Relaxed structures: InGa3Al2P2As4

The Ga and In atoms of InGa3Al2P2As4 were arranged in different patterns on the sites that they share. All patterns used one cell of 24 atoms with 8 of these sites, and the atoms and the lattice relaxed.

InGa3Al2P2As4 (P1), P1 order with 50% unlike pairs, relaxed in PBEsol:
24
Lattice="1.1513 -6.0103 -3.2695 4.6307 0.0029 6.5387 -8.0672 -6.0083 3.2602" pbc="T T T"
Al 1.213 -6.015 -0.855
Ga -2.332 -7.965 -0.807
As -3.469 -10.012 -0.009
As -0.038 -4.126 0.041
Al -3.402 -5.977 2.407
Al 3.523 -5.976 2.411
Ga -3.473 -10.1 2.46
In -6.941 -7.961 2.466
In -0.016 -7.961 2.471
Ga -0.022 -4.041 2.473
As -1.144 -1.991 3.153
As -4.481 -8.01 3.285
P -1.199 -5.89 3.312
P 5.725 -5.89 3.317
As 2.304 -4.001 3.265
P 2.304 -0.014 3.27
Ga -1.165 -10.049 5.738
Ga -4.626 -7.962 5.727
Al -1.081 -6.012 5.679
Ga 2.3 -4.09 5.734
As -2.287 -7.999 6.418
P 1.162 -6.022 6.535
As -2.332 -4.124 6.575
As 1.293 -1.999 6.559

InGa3Al2P2As4 (P1), P1 order with 43% unlike pairs, relaxed in PBEsol:
24
Lattice="1.1523 -6.0096 -3.2715 4.6333 0.0045 6.54 -8.0732 -6.0168 3.2588" pbc="T T T"
Ga -2.361 -7.952 -0.767
Al 1.194 -5.969 -0.849
As -0.014 -7.97 0.003
P 3.406 -5.874 0.042
As 0.091 -3.961 0.035
P -3.541 -6.082 0.054
Ga -3.48 -10.029 2.441
Al -3.416 -5.989 2.412
Al 3.51 -5.968 2.424
Ga -6.928 -7.918 2.467
Ga -0.065 -7.916 2.474
Ga -0.074 -4.037 2.475
As -4.594 -7.973 3.148
As 2.233 -4.063 3.219
As -1.154 -9.998 3.266
As 2.234 -7.866 3.325
P -1.191 -5.979 3.276
P 5.771 -5.975 3.277
As -4.605 -4.021 3.255
Ga -1.147 -10.059 5.736
In -4.637 -7.931 5.719
Al -1.107 -5.988 5.686
In 2.266 -4.013 5.785
As -2.2 -8 6.566

InGa3Al2P2As4 (P1), P1 order with 36% unlike pairs, relaxed in PBEsol:
24
Lattice="1.1541 -5.9994 -3.2663 4.6324 -0.0022 6.539 -8.0771 -6.013 3.2682" pbc="T T T"
Al 1.254 -5.977 -0.85
In -2.365 -7.941 -0.744
As 0.108 -3.984 0.032
As -3.56 -10.095 0.077
Al 3.539 -5.956 2.374
Ga -3.509 -10.04 2.512
Ga -6.932 -7.922 2.475
Ga -0.069 -7.902 2.48
Al -3.445 -5.989 2.477
Ga 0.001 -4.04 2.476
As 2.343 -3.978 3.145
As 2.241 -7.83 3.218
As -1.177 -9.967 3.281
As -4.609 -7.987 3.273
P -1.182 -5.953 3.281
P 5.76 -5.995 3.281
As -1.044 -1.971 3.304
Ga -4.631 -7.928 5.716
Al -1.168 -5.976 5.696
In 2.288 -3.998 5.729
Ga -1.217 -10.052 5.75
As -2.321 -7.99 6.546
P -5.74 -6.005 6.528
P 0.999 -5.949 6.661

InGa3Al2P2As4 (P1), relaxed in PBEsol:
24
Lattice="1.1585 -6.0052 -3.2714 4.6249 0.003 6.5306 -8.0809 -6.0124 3.2712" pbc="T T T"
Al 1.24 -5.961 -0.881
In -2.361 -7.925 -0.781
P 3.458 -5.995 -0.001
As 0.019 -4.004 -0.016
As -3.566 -10.067 0.07
Al 3.552 -5.959 2.384
Ga 0.005 -4.027 2.445
Ga -3.549 -10.054 2.51
Ga -6.963 -7.94 2.477
In -0.048 -7.923 2.484
Al -3.466 -5.96 2.451
As 2.331 -4.003 3.249
As -1.038 -1.957 3.184
As -1.253 -10.065 3.335
As -4.633 -7.983 3.277
P 5.77 -5.993 3.264
P -1.239 -5.849 3.325
Ga -4.651 -7.938 5.742
Al -1.154 -5.958 5.717
Ga 2.318 -4.025 5.71
Ga -1.237 -10.052 5.775
As 1.275 -1.955 6.45
As -2.321 -7.982 6.543
P 1.074 -5.848 6.59
